Relaxed structures: Ga3Al2P3As2

The amount of Hg in Ga3Al2P3As2 was varied, by putting it in place of one Ga atom (next to 3 As and 1 P) in cells of 30 and 20 atoms. In each cell the atoms and the lattice relaxed.

Hg substituting for Ga (next to 3 As and 1 P) in Ga3Al2P3As2 (Cm), 11.1% Hg, relaxed in PBE (VASP):
30
Lattice="-6.6076 -5.9069 -0.0099 -6.6076 5.9069 -0.0099 4.7928 0 -8.5277" pbc="T T T"
Ga -8.447 0.01 -8.46
Hg -1.85 -1.969 -8.395
Ga -1.839 1.959 -8.45
As 0.746 -1.969 -8.102
As -5.996 -0.002 -8.104
As 0.611 1.971 -8.094
Al 1.271 -0.004 -6.77
Al -5.336 1.973 -6.78
Al -5.397 -1.969 -6.735
P -9.592 0.023 -6.352
P -2.984 1.946 -6.342
P -3.087 -1.969 -6.217
Ga -2.384 -3.929 -5.076
Ga -2.384 -0.009 -5.076
Ga -2.396 3.938 -5.12
P -6.646 -1.969 -4.706
P 0.008 -0.023 -4.734
P -6.6 1.992 -4.744
Ga -5.997 -3.956 -3.514
Ga -5.997 0.018 -3.514
Ga -5.961 3.938 -3.49
P -3.65 -3.937 -3.027
P -3.65 -0.001 -3.027
P -3.613 3.938 -3.043
Al -3.04 -1.969 -1.801
Al -9.697 0.01 -1.806
Al -3.089 1.959 -1.796
As -7.278 -4.026 -1.405
As -7.278 0.088 -1.405
As -7.213 3.938 -1.337

Hg substituting for Ga (next to 3 As and 1 P) in Ga3Al2P3As2 (Cm), 16.7% Hg, relaxed in PBE (VASP):
20
Lattice="6.6083 1.9663 0.0273 0.0012 7.8608 -0.0028 1.838 -1.9679 8.6116" pbc="T T T"
Ga 6.594 1.965 0.139
Hg 6.568 5.891 0.154
As 2.443 7.864 0.438
As 2.57 3.927 0.47
Al 3.082 1.96 1.811
Al 3.081 5.899 1.795
P 5.441 1.954 2.25
P 5.38 5.906 2.368
Ga 6.036 3.929 3.513
Ga 6.044 7.86 3.52
P 1.817 5.889 3.818
P 1.819 1.969 3.858
Ga 2.438 -0.022 5.055
Ga 2.458 3.95 5.077
P 4.768 0.017 5.567
P 4.81 3.918 5.59
Al 5.36 1.946 6.827
Al 5.349 5.919 6.801
As 7.794 1.867 7.217
As 7.78 5.99 7.222
